Relaxed structures: V6CrGe

Hydrostatic pressure was applied to V6CrGe. The atoms and the lattice relaxed at each pressure.

V6CrGe (Pm-3), at 3 GPa, relaxed in r2SCAN (VASP):
{"group": "Pm-3", "cell": {"a": 4.685}, "sites": [["Cr", "1a", 0, 0, 0], ["Ge", "1b", 0.5, 0.5, 0.5], ["V", "6f", 0, 0.5, 0.2421]]}

V6CrGe (Pm-3), at 3 GPa, relaxed in PBEsol (Quantum ESPRESSO):
{"group": "Pm-3", "cell": {"a": 4.65}, "sites": [["Cr", "1a", 0, 0, 0], ["Ge", "1b", 0.5, 0.5, 0.5], ["V", "6f", 0, 0.5, 0.2413]]}

V6CrGe (Pm-3), at 6 GPa, relaxed in r2SCAN (VASP):
{"group": "Pm-3", "cell": {"a": 4.664}, "sites": [["Cr", "1a", 0, 0, 0], ["Ge", "1b", 0.5, 0.5, 0.5], ["V", "6f", 0, 0.5, 0.2421]]}

V6CrGe (Pm-3), at 6 GPa, relaxed in PBEsol (Quantum ESPRESSO):
{"group": "Pm-3", "cell": {"a": 4.63}, "sites": [["Cr", "1a", 0, 0, 0], ["Ge", "1b", 0.5, 0.5, 0.5], ["V", "6f", 0, 0.5, 0.2413]]}

V6CrGe (Pm-3), at 9 GPa, relaxed in r2SCAN (VASP):
{"group": "Pm-3", "cell": {"a": 4.644}, "sites": [["Cr", "1a", 0, 0, 0], ["Ge", "1b", 0.5, 0.5, 0.5], ["V", "6f", 0, 0.5, 0.2421]]}

V6CrGe (Pm-3), at 9 GPa, relaxed in PBEsol (Quantum ESPRESSO):
{"group": "Pm-3", "cell": {"a": 4.61}, "sites": [["Cr", "1a", 0, 0, 0], ["Ge", "1b", 0.5, 0.5, 0.5], ["V", "6f", 0, 0.5, 0.2414]]}
